Relaxed structures from a DFT study of S on O's site in YOF (R-3m)

They can include metastable forms and reference structures, such as a clean host or a free molecule. Learned potentials proposed many of the starting structures, and made any amorphous part.

A periodic cell (F22O21SY22, charge +4), relaxed in r2SCAN:
66
Lattice="7.5924 -6.5752 0 -7.5924 -2.1917 6.2998 -1.8981 -7.6711 -6.2998" pbc="T T T"
F 0.015 -8.891 -5.684
Y 3.513 -13.042 -4.668
Y 1.832 -9.851 -4.526
O 3.727 -10.986 -4.061
O -0.059 -11.01 -3.875
O 1.856 -7.637 -3.909
S -1.74 -7.49 -3.901
O -1.909 -8.844 -3.072
O -0.841 -6.561 -2.919
O 5.694 -9.914 -2.396
O -5.634 -9.904 -2.281
O 1.978 -9.927 -2.264
O 0.031 -13.203 -2.216
O 3.862 -6.668 -2.24
O -3.8 -6.605 -2.23
Y 0.003 -4.331 -1.909
Y 3.86 -10.995 -1.758
Y -5.663 -7.721 -1.798
Y 0.18 -11.056 -1.651
Y 5.751 -7.707 -1.741
Y -3.928 -11.113 -1.641
Y 2.073 -7.836 -1.645
Y -2.079 -7.534 -1.23
F 1.566 -5.735 -1.175
F -1.878 -11.687 -0.858
F -0.111 -8.675 -0.883
F -0.03 -2.32 -0.788
F -5.682 -12.118 -0.656
F 1.951 -12.071 -0.657
F -3.538 -9.03 -0.689
F -7.512 -8.81 -0.75
F 3.914 -8.802 -0.62
F -1.793 -5.453 -0.606
F -5.38 -7.749 0.513
F -1.809 -14.195 0.642
F 1.879 -7.674 0.644
F 0.149 -4.553 0.587
F 3.527 -4.466 0.607
F 0.071 -10.884 0.656
F -3.671 -4.4 0.721
F -3.85 -11.009 0.777
F -1.676 -1.072 0.821
F -1.868 -7.698 0.906
Y -7.208 -8.576 1.411
Y 0.072 -2.532 1.433
Y -1.893 -12.061 1.682
Y -5.563 -5.403 1.718
Y -3.728 -8.855 1.844
Y 0.074 -8.808 1.793
Y 1.845 -5.567 1.835
Y -3.672 -2.235 1.765
Y -1.883 -5.532 1.865
O -7.426 -6.54 2.164
O -1.832 -9.914 2.305
O 1.998 -9.832 2.282
O -3.786 -6.634 2.325
O 3.761 -6.623 2.269
O 0.003 -6.618 2.367
O -1.725 -3.366 2.401
O 0.04 -8.808 4.046
O -5.677 -5.466 3.998
O -1.923 -5.577 4.099
Y -5.645 -3.316 4.542
Y -3.852 -6.652 4.555
Y -0.008 -6.644 4.598
F -1.922 -7.709 5.676

A periodic cell (F22O21SY22, charge -4), relaxed in r2SCAN:
66
Lattice="7.5924 -6.5752 0 -7.5924 -2.1917 6.2998 -1.8981 -7.6711 -6.2998" pbc="T T T"
F 0.133 -9.097 -5.76
Y 1.864 -9.758 -4.551
Y 3.695 -12.928 -4.479
S -1.858 -7.785 -4.457
O 0.045 -11.067 -3.966
O 3.696 -10.792 -4.025
O -5.643 -9.843 -2.291
O -1.861 -9.848 -2.325
O 1.849 -9.848 -2.318
O -0.005 -13.183 -2.217
O 5.689 -9.721 -2.22
O -3.926 -6.577 -2.216
O 3.742 -6.647 -2.211
O 0.14 -6.539 -2.222
Y 3.89 -10.952 -1.76
Y -1.878 -7.505 -1.823
Y -0.068 -4.361 -1.774
Y 0.001 -10.951 -1.695
Y -3.736 -10.897 -1.698
Y -5.716 -7.685 -1.692
Y 1.901 -7.698 -1.703
F -5.545 -12.067 -0.736
F 1.898 -11.979 -0.675
F 3.654 -8.881 -0.691
F -3.761 -8.724 -0.667
F -0.014 -8.724 -0.683
F -0.006 -2.282 -0.653
F -1.873 -11.864 -0.633
F -7.47 -8.854 -0.567
F -1.913 -5.469 -0.612
F 1.99 -5.459 -0.639
F -1.773 -14.022 0.507
F 5.479 -7.815 0.52
F -1.868 -7.66 0.601
F 0.021 -4.538 0.625
F -3.817 -10.885 0.696
F 0.069 -10.866 0.672
F 1.933 -7.673 0.685
F -5.633 -7.56 0.661
F -3.758 -4.384 0.688
F 3.802 -4.31 0.68
Y 3.834 -8.775 1.723
Y 1.968 -5.523 1.733
Y -5.631 -5.345 1.736
Y 0.017 -2.555 1.708
Y -1.892 -12.132 1.792
Y -3.631 -8.71 1.824
Y -0.079 -8.722 1.817
Y -7.442 -8.485 1.79
Y -1.873 -5.664 1.853
O -1.862 -9.977 2.247
O -5.665 -9.778 2.279
O 1.937 -9.801 2.308
O 3.808 -6.568 2.309
O -3.874 -6.516 2.27
O 0.154 -6.547 2.257
O -7.464 -6.361 2.286
O -1.922 -3.374 2.304
O -5.635 -5.475 4.035
O 0.163 -8.847 4.101
O -1.806 -5.364 4.095
Y -1.854 -9.719 4.544
Y -0.068 -6.665 4.523
Y -3.665 -6.622 4.519
Y -5.599 -3.337 4.604
F -1.878 -7.632 5.767

A periodic cell (F22O21SY22, charge +6), relaxed in r2SCAN:
66
Lattice="7.5924 -6.5752 0 -7.5924 -2.1917 6.2998 -1.8981 -7.6711 -6.2998" pbc="T T T"
F -0.359 -8.517 -5.736
Y 3.581 -13.001 -4.655
Y 1.866 -9.823 -4.713
O -0.038 -10.941 -4.011
O 3.571 -10.855 -3.846
S -0.095 -8.616 -3.074
O -1.466 -9.252 -2.648
O -0.172 -7.192 -2.415
O -3.639 -6.66 -2.41
O -0.021 -13.159 -2.282
O 5.723 -9.854 -2.319
O -5.701 -9.803 -2.326
O 1.043 -9.327 -2.298
Y -5.689 -7.637 -1.847
Y 0.05 -4.226 -1.763
Y 4.011 -11.035 -1.677
Y 5.753 -7.627 -1.739
Y -3.981 -10.995 -1.648
Y 2.172 -7.466 -1.594
Y -0.077 -11.175 -1.535
Y -2.101 -7.588 -1.216
F 1.986 -11.781 -0.981
F 3.729 -8.839 -0.775
F -7.553 -8.632 -0.782
F -1.735 -5.484 -0.767
F 1.763 -5.462 -0.826
F -0.056 -2.219 -0.767
F -1.994 -11.942 -0.747
F -3.741 -8.892 -0.654
F -5.816 -11.921 -0.643
F -0.56 -9.087 -0.365
F -5.579 -7.497 0.515
F 1.808 -7.637 0.612
F -0.028 -4.433 0.647
F 3.705 -4.311 0.64
F 0.029 -11.275 0.721
F -3.814 -11.017 0.726
F -3.665 -4.386 0.685
F 5.891 -7.526 0.84
F -1.914 -14.409 0.939
F -1.975 -7.52 0.924
Y -7.332 -8.583 1.404
Y -0.021 -2.396 1.449
Y 3.82 -8.744 1.743
Y -1.921 -12.035 1.78
Y -3.729 -8.742 1.804
Y 0.008 -8.734 1.793
Y 1.822 -5.478 1.759
Y -5.633 -5.415 1.775
Y -1.915 -5.43 1.882
O 1.922 -9.797 2.234
O 3.742 -6.534 2.217
O -1.876 -9.884 2.306
O -5.647 -9.757 2.304
O -7.509 -6.702 2.388
O -3.828 -6.545 2.353
O -0.03 -6.538 2.364
O -1.783 -3.206 2.424
O -0.016 -8.729 4.04
O -5.694 -5.366 4.007
O -3.689 -8.695 4.055
O -1.968 -5.431 4.088
Y -5.72 -3.194 4.509
Y -0.06 -6.581 4.581
Y -3.828 -6.501 4.567
F -1.912 -7.602 5.66

A periodic cell (F22O21SY22, charge +6), relaxed in r2SCAN:
66
Lattice="7.5924 -6.5752 0 -7.5924 -2.1917 6.2998 -1.8981 -7.6711 -6.2998" pbc="T T T"
F -0.251 -8.585 -5.392
Y 3.464 -12.918 -4.904
Y 1.794 -9.749 -4.444
O 3.678 -10.972 -3.985
O 1.937 -14.138 -3.946
O -0.084 -10.931 -3.831
O 1.799 -7.553 -3.829
S -2.046 -7.372 -3.418
O -1.935 -8.794 -2.886
O -0.832 -6.685 -2.765
O -3.249 -6.801 -2.616
O 5.703 -9.866 -2.337
O 0.03 -13.172 -2.169
O -5.657 -9.833 -2.236
O 1.979 -9.842 -2.187
O 3.843 -6.607 -2.194
Y 0.006 -4.255 -1.808
Y 3.887 -10.838 -1.698
Y -5.707 -7.723 -1.744
Y 5.762 -7.651 -1.72
Y 0.239 -11.076 -1.613
Y 2.102 -7.756 -1.564
Y -3.962 -11.024 -1.549
F 1.505 -5.701 -1.035
F 2.221 -12.181 -0.882
F -1.863 -11.51 -0.826
Y -1.834 -7.649 -0.84
F -7.518 -8.745 -0.72
F -0.012 -2.234 -0.718
F -3.627 -8.79 -0.615
F 3.949 -8.755 -0.591
F 0.003 -8.703 -0.642
F -1.914 -5.521 -0.562
F -5.813 -11.951 -0.511
F -5.516 -7.651 0.616
F 0.033 -4.475 0.649
F 3.484 -4.393 0.585
F -1.9 -14.193 0.685
F 0.184 -10.959 0.677
F -3.868 -10.931 0.826
F 1.965 -7.622 0.759
F -3.71 -4.324 0.762
F 5.898 -7.529 0.862
F -1.86 -7.662 1.213
Y -7.327 -8.548 1.458
Y 0.008 -2.448 1.505
Y -1.894 -12.012 1.727
Y 3.892 -8.733 1.813
Y -5.593 -5.391 1.779
Y -3.792 -8.807 1.923
Y 0.124 -8.788 1.905
Y 1.836 -5.495 1.863
Y -1.913 -5.417 1.956
O -1.822 -9.897 2.33
O -7.503 -6.549 2.273
O 2.008 -9.81 2.377
O -3.81 -6.569 2.366
O 0.007 -6.536 2.409
O -1.767 -3.252 2.481
O -5.703 -5.423 4.041
O 0.043 -8.743 4.101
O -1.962 -5.453 4.184
Y -3.884 -6.576 4.563
Y -0.015 -6.571 4.612
Y -5.671 -3.263 4.612
F -1.943 -7.648 5.554

A periodic cell (F22O21SY22, charge +6), relaxed in HSE06:
66
Lattice="7.5924 -6.5752 0 -7.5924 -2.1917 6.2998 -1.8981 -7.6711 -6.2998" pbc="T T T"
F -0.214 -8.636 -5.463
Y 3.351 -12.938 -5.164
Y 1.809 -9.761 -4.444
O 2.005 -14.164 -3.976
O 3.642 -11.122 -4.047
O -0.075 -10.915 -3.803
O 1.787 -7.607 -3.847
S -2.629 -7.23 -3.339
O -1.351 -6.458 -3.107
O -2.194 -8.643 -3.015
O 5.694 -9.906 -2.398
O 0.078 -13.213 -2.195
O -5.61 -9.859 -2.244
O 2.04 -9.893 -2.221
O -3.475 -6.809 -2.13
Y -0.014 -4.276 -1.852
Y 5.761 -7.689 -1.789
Y 3.899 -10.93 -1.724
Y -5.68 -7.745 -1.749
Y 0.272 -11.122 -1.598
Y -3.878 -11.012 -1.59
Y 2.148 -7.817 -1.614
F 0.487 -6.401 -1.295
Y -1.528 -7.556 -0.981
F 2.131 -12.169 -0.762
F -1.825 -11.697 -0.821
F -0.007 -2.27 -0.767
F 0.047 -8.941 -0.705
F -7.51 -8.783 -0.73
F -5.738 -12.034 -0.565
F -3.246 -8.959 -0.585
F 3.982 -8.781 -0.641
F -1.838 -5.44 -0.553
F 3.296 -4.599 0.347
F -1.941 -14.3 0.614
F -5.479 -7.808 0.566
F 0.227 -4.46 0.59
F 0.152 -11.014 0.718
F 1.998 -7.589 0.694
F 5.916 -7.521 0.698
F -3.699 -4.323 0.731
F -3.87 -11.006 0.839
F -1.773 -7.66 1.069
Y -7.365 -8.619 1.462
Y 0.04 -2.421 1.476
Y -1.886 -12.077 1.688
Y -5.58 -5.429 1.733
Y -3.747 -8.821 1.82
Y 3.92 -8.763 1.79
Y 0.127 -8.834 1.878
Y 1.862 -5.515 1.898
Y -1.855 -5.425 1.868
O -7.465 -6.602 2.229
O -1.827 -9.924 2.302
O -3.748 -6.571 2.257
O 2.035 -9.846 2.352
O 0.045 -6.569 2.379
O -1.728 -3.265 2.405
O -5.679 -5.516 4.016
O -3.794 -8.769 4.053
O 0.079 -8.801 4.05
O -1.894 -5.431 4.086
Y -3.774 -6.527 4.414
Y 0.031 -6.603 4.561
Y -5.634 -3.311 4.574
F -1.916 -7.652 5.354

A periodic cell (F22O21SY22, charge +5, net moment 1 μB), relaxed in HSE06:
66
Lattice="7.5924 -6.5752 0 -7.5924 -2.1917 6.2998 -1.8981 -7.6711 -6.2998" pbc="T T T"
F -0.094 -8.742 -5.559
Y 3.41 -12.959 -4.784
Y 1.801 -9.758 -4.482
O 3.667 -10.951 -4.094
O 1.812 -7.579 -3.869
O -0.075 -10.965 -3.829
S -1.994 -7.508 -3.848
O -1.068 -6.563 -3.11
O -1.988 -8.797 -3.048
O 5.694 -9.896 -2.402
O -3.629 -6.641 -2.357
O -5.611 -9.878 -2.271
O 0.076 -13.205 -2.174
O 1.985 -9.895 -2.247
O 3.777 -6.574 -2.173
Y -0.011 -4.285 -1.875
Y 3.872 -10.983 -1.791
Y -5.568 -7.711 -1.794
Y 5.724 -7.68 -1.721
Y 0.225 -11.082 -1.603
Y -3.897 -11.038 -1.603
Y 2.065 -7.828 -1.609
F 0.541 -6.32 -1.231
Y -1.874 -7.47 -1.127
F -1.852 -11.662 -0.81
F -0.169 -8.861 -0.835
F -7.475 -8.795 -0.757
F -0.03 -2.279 -0.774
F 2.06 -12.093 -0.696
F -3.476 -8.89 -0.697
F -5.701 -12.044 -0.599
F 3.922 -8.804 -0.635
F -1.874 -5.379 -0.574
F 3.419 -4.513 0.535
F -5.413 -7.717 0.565
F 0.229 -4.525 0.572
F -1.833 -14.217 0.668
F 0.113 -10.932 0.728
F 1.907 -7.656 0.688
F -3.867 -10.913 0.797
F -3.7 -4.353 0.788
F -1.726 -1.068 0.803
F -1.838 -7.656 0.972
Y -7.251 -8.549 1.386
Y 0.06 -2.541 1.43
Y -1.899 -12.021 1.691
Y -5.563 -5.405 1.761
Y -3.69 -2.222 1.781
Y -3.755 -8.796 1.888
Y 0.073 -8.806 1.856
Y 1.842 -5.551 1.917
Y -1.873 -5.481 1.9
O -7.432 -6.559 2.214
O 3.779 -6.577 2.298
O -1.868 -9.876 2.35
O 1.988 -9.841 2.361
O -3.75 -6.58 2.351
O 0.01 -6.592 2.413
O -1.704 -3.329 2.421
O 0.036 -8.795 4.076
O -5.662 -5.518 4.069
O -1.883 -5.488 4.127
Y -3.755 -6.549 4.548
Y 0.026 -6.624 4.615
Y -5.641 -3.298 4.571
F -1.919 -7.664 5.634

A periodic cell (F22O21SY22, charge +4), relaxed in HSE06:
66
Lattice="7.5924 -6.5752 0 -7.5924 -2.1917 6.2998 -1.8981 -7.6711 -6.2998" pbc="T T T"
F -0.267 -8.558 -5.34
Y 3.454 -12.933 -4.937
Y -1.884 -10.037 -4.511
Y 1.829 -9.729 -4.494
O 3.688 -10.968 -4.059
O 1.914 -14.152 -3.996
O 0.041 -10.974 -3.976
O 1.838 -7.538 -3.881
S -2.127 -7.302 -3.545
O -0.814 -6.775 -2.816
O -3.351 -6.792 -2.631
O -0.008 -13.185 -2.281
O -5.639 -9.862 -2.302
O 5.681 -9.882 -2.326
O -1.831 -9.941 -2.172
O 1.966 -9.85 -2.246
Y 3.862 -10.917 -1.755
Y -5.727 -7.731 -1.805
Y -0.026 -4.255 -1.752
Y -3.806 -11.009 -1.686
Y 0.084 -11.048 -1.724
Y 5.782 -7.674 -1.742
Y 2.114 -7.761 -1.625
Y -1.85 -8.026 -1.159
F 2.162 -12.201 -0.961
F 1.454 -5.739 -1.028
F -7.485 -8.775 -0.751
F 3.937 -8.763 -0.652
F -1.877 -5.657 -0.66
F 0.005 -2.227 -0.661
F -1.905 -12.067 -0.643
F -5.782 -11.964 -0.555
F -3.823 -8.732 -0.621
F 0.136 -8.636 -0.614
F 3.504 -4.479 0.463
F -1.854 -14.262 0.611
F 0.143 -10.967 0.61
F -5.619 -7.577 0.619
F 2.022 -7.632 0.73
F -3.777 -4.37 0.654
F 0.02 -4.388 0.7
F -3.826 -10.897 0.766
F 5.877 -7.518 0.844
F -1.88 -7.75 0.945
Y -7.362 -8.54 1.45
Y -1.898 -12.054 1.704
Y -5.637 -5.416 1.747
Y 0.091 -8.786 1.844
Y 3.864 -8.76 1.766
Y -1.912 -5.474 1.765
Y 1.829 -5.51 1.776
Y -3.771 -8.793 1.86
O -1.821 -9.915 2.32
O 1.975 -9.84 2.334
O -3.809 -6.579 2.288
O -0.015 -6.58 2.319
O -7.538 -6.545 2.297
O -1.866 -3.308 2.33
O -1.951 -5.461 4.027
O -5.701 -5.449 4.009
O -3.727 -8.782 4.06
O 0.054 -8.763 4.053
Y -3.832 -6.546 4.478
Y -0.026 -6.552 4.551
Y -5.655 -3.286 4.565
F -1.926 -7.635 5.517

A periodic cell (F22O21SY22, charge +3, net moment 1 μB), relaxed in HSE06:
66
Lattice="7.5924 -6.5752 0 -7.5924 -2.1917 6.2998 -1.8981 -7.6711 -6.2998" pbc="T T T"
F -0.099 -8.821 -5.54
Y 3.46 -12.911 -4.7
Y 1.782 -9.798 -4.513
O 3.691 -10.882 -4.02
S -1.993 -7.642 -4.035
O 1.928 -7.643 -3.993
O -0.156 -11.04 -3.881
O -1.818 -8.879 -3.049
O 5.708 -9.898 -2.358
O -3.653 -6.597 -2.418
O -5.692 -9.858 -2.29
O 1.864 -9.854 -2.289
O 0.01 -6.557 -2.272
O 0.056 -13.241 -2.214
Y 3.819 -10.896 -1.774
Y -5.628 -7.723 -1.779
Y 0.047 -4.38 -1.823
Y 0.171 -11.085 -1.663
Y 1.907 -7.672 -1.711
Y 5.678 -7.708 -1.737
Y -3.961 -11.059 -1.624
Y -1.802 -7.422 -1.331
F -1.886 -11.701 -0.899
F 2.038 -12.086 -0.754
F -3.525 -8.876 -0.798
F 0.023 -2.292 -0.769
F -0.196 -8.892 -0.713
F 3.739 -8.819 -0.721
F 1.913 -5.518 -0.699
F -5.757 -12.008 -0.65
F -7.553 -8.799 -0.613
F -1.957 -5.375 -0.61
F 5.659 -7.949 0.603
F -5.512 -7.701 0.59
F -0.011 -4.578 0.63
F -1.956 -14.205 0.704
F -3.822 -10.968 0.71
F 0.082 -11.011 0.683
F 1.816 -7.716 0.675
F 3.594 -4.275 0.7
F -1.871 -7.623 0.841
F -3.757 -4.355 0.783
Y -0.05 -2.557 1.432
Y -1.896 -12.037 1.731
Y 3.822 -8.793 1.746
Y -7.315 -8.609 1.673
Y -3.738 -8.809 1.784
Y 0.028 -8.807 1.806
Y 1.823 -5.564 1.799
Y -5.618 -5.421 1.756
Y -1.926 -5.523 1.904
O -7.509 -6.55 2.242
O -1.861 -9.893 2.29
O 1.917 -9.844 2.335
O -3.798 -6.608 2.339
O 3.767 -6.571 2.255
O -0.016 -6.605 2.395
O -1.8 -3.355 2.45
O -3.786 -8.817 4.005
O -5.671 -5.474 3.996
O -0.015 -8.788 4.068
O -1.934 -5.546 4.142
Y -3.855 -6.637 4.567
Y 0.009 -6.633 4.613
Y -5.702 -3.287 4.571
F -1.987 -7.741 5.693

A periodic cell (F22O21SY22, charge +2), relaxed in HSE06:
66
Lattice="7.5924 -6.5752 0 -7.5924 -2.1917 6.2998 -1.8981 -7.6711 -6.2998" pbc="T T T"
F 0.052 -9.015 -5.68
Y 3.511 -12.941 -4.561
Y 1.822 -9.819 -4.523
S -1.915 -7.703 -4.202
O 3.728 -10.88 -3.984
O 1.932 -7.641 -4.004
O -0.126 -11.063 -3.878
O -1.904 -8.921 -3.052
O -5.694 -9.864 -2.285
O 5.7 -9.877 -2.336
O 1.859 -9.841 -2.298
O -3.828 -6.523 -2.274
O 0.009 -6.536 -2.289
O 0.036 -13.236 -2.195
Y 0.038 -4.372 -1.803
Y -3.937 -11.052 -1.662
Y 0.148 -11.05 -1.669
Y 3.792 -10.894 -1.73
Y -5.654 -7.709 -1.743
Y 1.888 -7.663 -1.717
Y 5.674 -7.694 -1.717
Y -1.897 -7.41 -1.462
F -1.891 -11.636 -0.923
F -3.567 -8.886 -0.765
F -0.215 -8.867 -0.751
F 0.009 -2.279 -0.779
F -5.663 -12.075 -0.722
F 1.937 -12.01 -0.662
F 3.702 -8.804 -0.712
F 1.929 -5.516 -0.682
F -7.556 -8.834 -0.585
F -1.935 -5.362 -0.638
F 5.626 -8.006 0.593
F -5.519 -7.668 0.607
F 0.007 -4.577 0.628
F -1.915 -14.114 0.659
F -3.819 -10.984 0.715
F 0.029 -10.975 0.711
F 1.808 -7.721 0.669
F 3.648 -4.295 0.728
F -1.883 -7.612 0.769
F -3.751 -4.365 0.772
Y -0.014 -2.537 1.442
Y -7.315 -8.589 1.698
Y -1.9 -12.024 1.755
Y -3.736 -8.795 1.778
Y 0.018 -8.804 1.787
Y 3.825 -8.797 1.754
Y 1.84 -5.566 1.802
Y -5.621 -5.419 1.764
Y -1.907 -5.538 1.876
O -1.877 -9.866 2.301
O 1.914 -9.849 2.326
O -3.788 -6.602 2.344
O 3.759 -6.592 2.276
O -7.512 -6.523 2.264
O -0.004 -6.619 2.379
O -1.806 -3.382 2.429
O -3.79 -8.807 4.011
O -5.662 -5.483 4.011
O -0.009 -8.794 4.059
O -1.893 -5.569 4.118
Y -3.825 -6.631 4.589
Y 0.009 -6.649 4.617
Y -5.691 -3.303 4.579
F -1.964 -7.753 5.747

A periodic cell (F22O21SY22), relaxed in HSE06:
66
Lattice="7.5924 -6.5752 0 -7.5924 -2.1917 6.2998 -1.8981 -7.6711 -6.2998" pbc="T T T"
F 0.162 -8.889 -5.707
Y 3.55 -12.97 -4.579
Y 1.857 -9.811 -4.554
S -1.897 -7.655 -4.292
O -0.015 -11.042 -3.996
O 3.747 -10.882 -3.992
O 1.958 -7.624 -4.001
O -0.01 -13.176 -2.268
O -1.906 -9.866 -2.324
O 5.694 -9.878 -2.293
O -5.679 -9.841 -2.299
O 1.835 -9.838 -2.324
O -3.847 -6.538 -2.303
O 0.027 -6.543 -2.304
Y 0.008 -4.381 -1.75
Y -3.784 -10.969 -1.726
Y -0.022 -10.958 -1.736
Y 3.768 -10.937 -1.735
Y -5.687 -7.663 -1.746
Y -1.904 -7.664 -1.68
Y 1.895 -7.662 -1.727
Y 5.701 -7.688 -1.693
F -5.598 -12.067 -0.746
F -1.899 -11.953 -0.722
F 1.877 -12.004 -0.686
F -3.764 -8.757 -0.691
F 3.698 -8.817 -0.741
F -0.032 -8.741 -0.684
F -1.931 -5.507 -0.693
F 1.911 -5.493 -0.677
F 0.018 -2.26 -0.664
F -7.538 -8.758 -0.633
F -1.893 -14.011 0.609
F 5.547 -7.886 0.598
F -3.785 -10.928 0.704
F 0.006 -10.927 0.699
F -1.894 -7.682 0.719
F 1.883 -7.696 0.694
F -5.591 -7.597 0.652
F -0.03 -4.515 0.663
F -3.795 -4.387 0.697
F 3.709 -4.311 0.664
Y -1.899 -12.027 1.744
Y 3.802 -8.782 1.749
Y -7.345 -8.59 1.71
Y -0.029 -2.479 1.708
Y -3.732 -8.773 1.769
Y 0.016 -8.784 1.78
Y -1.918 -5.549 1.775
Y 1.853 -5.543 1.762
Y -5.657 -5.417 1.754
O -1.872 -9.856 2.326
O 1.908 -9.851 2.32
O -3.799 -6.583 2.319
O -0.007 -6.614 2.327
O 3.747 -6.569 2.281
O -7.537 -6.498 2.297
O -1.925 -3.39 2.325
O -3.77 -8.772 4.025
O -5.674 -5.47 4.02
O -1.871 -5.532 4.025
O 0.014 -8.783 4.059
Y -3.794 -6.577 4.565
Y 0.004 -6.59 4.615
Y -5.666 -3.291 4.6
F -1.932 -7.688 5.686

A periodic cell (F22O21SY22, charge -1, net moment 1 μB), relaxed in HSE06:
66
Lattice="7.5924 -6.5752 0 -7.5924 -2.1917 6.2998 -1.8981 -7.6711 -6.2998" pbc="T T T"
F 0.154 -8.948 -5.731
Y 3.576 -12.988 -4.593
Y 1.85 -9.843 -4.559
S -1.838 -7.635 -4.313
O -0.024 -11.051 -3.991
O 3.732 -10.901 -3.985
O 1.967 -7.718 -4.021
O -0.009 -13.18 -2.266
O -1.906 -9.865 -2.332
O 1.834 -9.85 -2.313
O 5.678 -9.877 -2.285
O -5.68 -9.845 -2.302
O -3.849 -6.549 -2.307
O -0.031 -6.577 -2.24
Y -5.691 -7.667 -1.753
Y 1.902 -7.622 -1.758
Y 0.05 -4.394 -1.782
Y -3.783 -10.978 -1.73
Y -0.017 -10.949 -1.728
Y 3.767 -10.934 -1.728
Y -1.914 -7.666 -1.679
Y 5.713 -7.702 -1.696
F -5.575 -12.083 -0.746
F 1.876 -12.013 -0.688
F -1.894 -11.941 -0.731
F -3.773 -8.774 -0.696
F -0.03 -8.757 -0.674
F 3.694 -8.813 -0.725
F -1.951 -5.496 -0.675
F -0.003 -2.258 -0.666
F -7.533 -8.742 -0.605
F 1.914 -5.488 -0.643
F -1.974 -13.994 0.588
F 5.55 -7.859 0.613
F -5.564 -7.589 0.606
F -3.781 -10.933 0.692
F 0.003 -10.921 0.687
F -1.897 -7.688 0.712
F 1.883 -7.691 0.692
F -0.017 -4.498 0.657
F -3.809 -4.379 0.699
F 3.714 -4.335 0.663
Y -1.93 -12.017 1.745
Y 3.791 -8.791 1.739
Y -0.021 -2.452 1.701
Y 0.01 -8.796 1.77
Y -3.778 -8.744 1.806
Y -7.261 -8.545 1.787
Y -5.66 -5.468 1.793
Y -1.888 -5.535 1.762
Y 1.856 -5.545 1.765
O 1.904 -9.851 2.316
O -1.877 -9.848 2.325
O 0.004 -6.619 2.32
O 3.749 -6.572 2.278
O -3.733 -6.54 2.299
O -7.617 -6.442 2.273
O -1.921 -3.373 2.315
O -3.724 -8.798 4.049
O -1.86 -5.527 4.02
O -5.667 -5.403 4.048
O 0.017 -8.775 4.06
Y -3.831 -6.599 4.531
Y -0.004 -6.59 4.621
Y -5.67 -3.267 4.606
F -1.933 -7.692 5.674

A periodic cell (F22O21SY22, charge -2), relaxed in HSE06:
66
Lattice="7.5924 -6.5752 0 -7.5924 -2.1917 6.2998 -1.8981 -7.6711 -6.2998" pbc="T T T"
F 0.106 -9.049 -5.752
Y 3.594 -12.993 -4.62
Y 1.848 -9.855 -4.571
S -1.804 -7.596 -4.332
O 1.961 -7.758 -4.067
O -0.022 -11.059 -3.979
O 3.72 -10.906 -3.987
O -0.009 -13.183 -2.264
O -1.902 -9.851 -2.349
O 5.667 -9.877 -2.3
O -5.674 -9.83 -2.314
O 1.838 -9.839 -2.319
O -3.85 -6.546 -2.323
O -0.069 -6.589 -2.204
Y -5.689 -7.656 -1.761
Y 1.91 -7.554 -1.798
Y 0.109 -4.406 -1.818
Y -3.781 -10.974 -1.744
Y -0.007 -10.93 -1.724
Y 3.767 -10.921 -1.733
Y -1.919 -7.66 -1.687
Y 5.726 -7.709 -1.707
F -1.878 -11.92 -0.752
F -5.557 -12.066 -0.747
F 1.877 -12.007 -0.706
F -3.776 -8.771 -0.71
F -0.036 -8.763 -0.676
F 3.706 -8.805 -0.722
F -1.973 -5.486 -0.668
F -0.043 -2.253 -0.675
F -7.525 -8.738 -0.583
F 1.921 -5.477 -0.607
F -2.06 -13.962 0.557
F 5.542 -7.797 0.622
F -5.548 -7.57 0.571
F -0.002 -4.481 0.647
F -3.764 -10.927 0.673
F 0.008 -10.908 0.675
F -1.893 -7.683 0.698
F 1.885 -7.682 0.678
F -3.822 -4.359 0.693
F 3.72 -4.334 0.655
Y -1.948 -11.999 1.741
Y 3.783 -8.787 1.72
Y -1.867 -5.508 1.742
Y 0.001 -2.431 1.685
Y 0.01 -8.795 1.752
Y -3.82 -8.7 1.829
Y -7.208 -8.503 1.826
Y -5.653 -5.507 1.822
Y 1.857 -5.542 1.765
O -7.658 -6.409 2.239
O -1.872 -9.835 2.318
O 1.902 -9.832 2.312
O 0.009 -6.614 2.308
O 3.748 -6.561 2.271
O -3.681 -6.498 2.268
O -1.917 -3.342 2.291
O -1.848 -5.501 4.002
O -3.679 -8.818 4.062
O 0.02 -8.754 4.055
O -5.664 -5.329 4.072
Y -3.887 -6.621 4.487
Y -0.02 -6.575 4.614
Y -5.667 -3.233 4.601
F -1.94 -7.679 5.647
